Orthorhombic Cu2AlF5 from first principles

This crystal was built from Ag2AlF5 (Immm) by replacing Ag by Cu.

Method
Structure relaxed by PBEsol in the program VASP. Also run on that structure: the hybrid HSE06 (VASP) and r2SCAN (Quantum ESPRESSO). Relaxed separately: the machine-learned potential PET-MAD-S 1.6.

Computing times, on virtual CPUs of a shared AMD EPYC server
Method | k-points | One run
PBEsol (VASP) | 7×7×7 | not given
r2SCAN (Quantum ESPRESSO) | 7×7×7 | 3.3 min on 12 CPUs
mTASK (VASP) | 7×7×7 | not given
HSE06 (VASP) | 4×4×4 | not given
PET-MAD-S 1.6 | n/a | under 1 s on 1 CPU
One run is the wall time to compute the 8-atom cell from scratch, at fixed geometry with those k-points, plus any analysis of its bands, orbitals and charges, which differs between methods.

A machine-learned potential finds that this structure, once disturbed, distorts and gains at least 75 meV per atom.

Structure
The crystal is orthorhombic (Immm). Its primitive cell in extended XYZ format, in Å:
8
Lattice="-3.5748 0 0 0 5.1838 0 1.7874 -2.5919 -4.6897" pbc="T T T"
F -1.787 0 0
F -1.787 -1.307 -3.41
F 0 3.899 -1.28
F -1.787 1.307 -3.41
F 0 1.285 -1.28
Al 0 0 0
Cu -1.787 2.592 -1.282
Cu 0 0 -3.408

Al has 6 F at 1.79 to 1.81 Å.

Stability
At 0 K, PBEsol finds it unstable against strain.

Properties
Property | PBEsol | HSE06 | PET-MAD-S 1.6 | r2SCAN
Band gap (eV) | 0.12 | 2.38 | n/a | 0.75
Formation energy (eV/atom) | −2.149 | n/a | −2.437 | n/a
Volume per atom (Å³) | 10.86 | n/a | 10.80 | n/a

The PBEsol gap is so narrow that the bands may be crossed or inverted.